Relaxed structures: Ag4In

In Ag4In, every Ag atom was replaced by Cu or Au. Each began in the structure of Ag4In, and the atoms and the lattice relaxed within its symmetry.

Cu4In (P-6m2), relaxed in PBEsol:
{"group": "P-6m2", "cell": {"a": 2.783, "c": 20.48}, "sites": [["Cu", "1c", "1/3", "2/3", 0], ["Cu", "1f", "2/3", "1/3", 0.5], ["Cu", "2h", "1/3", "2/3", 0.2212], ["Cu", "2h", "1/3", "2/3", 0.4072], ["Cu", "2i", "2/3", "1/3", 0.3142], ["In", "2i", "2/3", "1/3", 0.1109]]}

Cu4In (P-6m2), held on the lattice of Ag4In, relaxed in PBEsol:
{"group": "P-6m2", "cell": {"a": 2.987, "c": 23.174}, "sites": [["Cu", "1c", "1/3", "2/3", 0], ["Cu", "1f", "2/3", "1/3", 0.5], ["Cu", "2h", "1/3", "2/3", 0.268], ["Cu", "2h", "1/3", "2/3", 0.4221], ["Cu", "2i", "2/3", "1/3", 0.3437], ["In", "2i", "2/3", "1/3", 0.0989]]}
